Li2HgSiSSe3 (Cm)

This crystal was derived from Ag2HgSiSSe3 (Cm) by replacing Ag by Li.

HSE06: hybrid DFT (VASP), gave the structure
r2SCAN: meta-GGA DFT (VASP), relaxed for itself
MACE-MPA-0: machine-learned potential, relaxed for itself

Computing times, on virtual CPUs of a shared Intel Xeon server
Method | k-points | One run
HSE06 (VASP) | 2×2×2 | not given
r2SCAN (VASP) | 5×5×4 | not given
r2SCAN+D3(BJ) (GPAW) | 5×5×4 | 3.3 min on 2 CPUs
r2SCANh (VASP) | 3×3×3 | not given
MACE-MPA-0 | n/a | under 1 s on 1 CPU
One run is the wall time to compute the 8-atom cell from scratch, at fixed geometry with those k-points, plus any analysis of its bands, orbitals and charges, which differs between methods. Semilocal runs correct the energies, forces and stresses of HSE06 (VASP) for a coarse k-mesh, and a single run's time leaves them out.

Spin-orbit coupling is left out of the properties listed below, though the crystal holds Hg. The formation energy's elemental references include the S8 molecule. Optical values are for the mean permittivity over polarisations, from direct transitions, broadened by 0.1 eV or more, and lack excitons, local fields and phonons. They have a k-mesh of their own (8×8×6), which can leave them a few per cent off. For HSE06 they come from its own bands, often on a coarser mesh. The onset of absorption is not the band gap. In tests on known crystals, it was typically 23% too low in PBEsol and 8% too low in r2SCAN, but 9% too high with the hybrid HSE06. In tests on transparent crystals, the index at 589 nm was typically 11% too high in PBEsol and 6% too high in r2SCAN, and 3 or 4% off with the hybrid HSE06. The HSE06 k-mesh is coarse, which can put its gap about 0.1 eV off.

data_Li2HgSiSSe3
_symmetry_space_group_name_H-M 'Cm'
_symmetry_Int_Tables_number 8
_cell_length_a 7.993
_cell_length_b 8.082
_cell_length_c 6.934
_cell_angle_alpha 90
_cell_angle_beta 124.59
_cell_angle_gamma 90
loop_
_atom_site_label
_atom_site_fract_x
_atom_site_fract_y
_atom_site_fract_z
Si1 0.0007 0 0.5194
S1 0.901 0 0.7451
Se1 0.3466 0 0.7686
Se2 0.3836 0.2822 0.2668
Li1 0.0034 0.2373 0.0003
Hg1 0.4989 0 0.5082

Li has 1 S at 2.42 and 3 Se at 2.52 to 2.53 Å; Si has 1 S at 2.12 and 3 Se at 2.28 Å; Hg has 1 S at 2.65 and 3 Se at 2.66 to 2.69 Å.

Property | HSE06 | r2SCAN | MACE-MPA-0
Band gap (eV) | 2.30 | 1.64 | n/a
Formation energy (eV/atom) | −0.868 | −0.884 | −0.751
Volume per atom (Å³) | 23.05 | 23.10 | 23.80
Onset of strong absorption (10 per μm), in eV | 3.02 | 2.43 | n/a
Reflectance at 589 nm (%) | 18.7 | 24.9 | n/a
Refractive index at 589 nm | 2.53 | 2.98 | n/a

In HSE06 the gap is indirect; the valence edge is mainly Se p.

At 0 K, MACE-MPA-0 finds no imaginary vibration in a supercell of 64 atoms.